Crystal record: Pd3TeSe5 (P31m)

This crystal was modelled from Pt3TeSe5 (P31m; itself made from PtSe2 by substitution) by replacing Pt by Pd.

How was it computed?
VASP relaxed the cell in PBEsol, with PBE PAW potentials (Se, Pd, Te), a 450 eV cutoff, Gaussian smearing of 0.1 eV. A copy was also relaxed with the machine-learned potential PET-MAD-S 1.6.

Computing times, on virtual CPUs of a shared server
Method | k-points | One run
PBEsol (VASP) | 6×6×7 | 2.1 min on 1 CPU
rSCAN (VASP) | 6×6×7 | 5 min on 1 CPU
PET-MAD-S 1.6 | n/a | under 1 s on 1 CPU
One run is the wall time to compute the 9-atom cell from scratch, at fixed geometry with those k-points, plus any analysis of its bands, orbitals and charges, which differs between methods.

The density of states is a broadened average over interpolated bands, and can be 20% or more from the value at the Fermi level itself.

What does the calculation predict?
Method | Formation energy (eV/atom) | Volume per atom (Å³) | Bulk modulus (GPa) | Density of states at E_F (states/eV per atom)
PBEsol | −0.341 | 20.08 | n/a | 0.40
PET-MAD-S 1.6 | −0.322 | 21.41 | 39 | n/a

It has no band gap in PBEsol, and the states at the Fermi level are mainly Se p and Pd d.

What is known of its stability?
At 0 K, PET-MAD-S 1.6 finds no imaginary vibration in a supercell of 72 atoms.

Where are the atoms?
{"space_group": "P31m (No. 157)", "abc_angstrom": [6.59, 6.59, 4.805], "angles": [90, 90, 120], "sites": [["Se", "3c", 0, 0.6755, 0.2667], ["Se", "2b", 0.3333, 0.6667, 0.7424], ["Te", "1a", 0, 0, 0.7037], ["Pd", "3c", 0, 0.3376, 0.0038]]}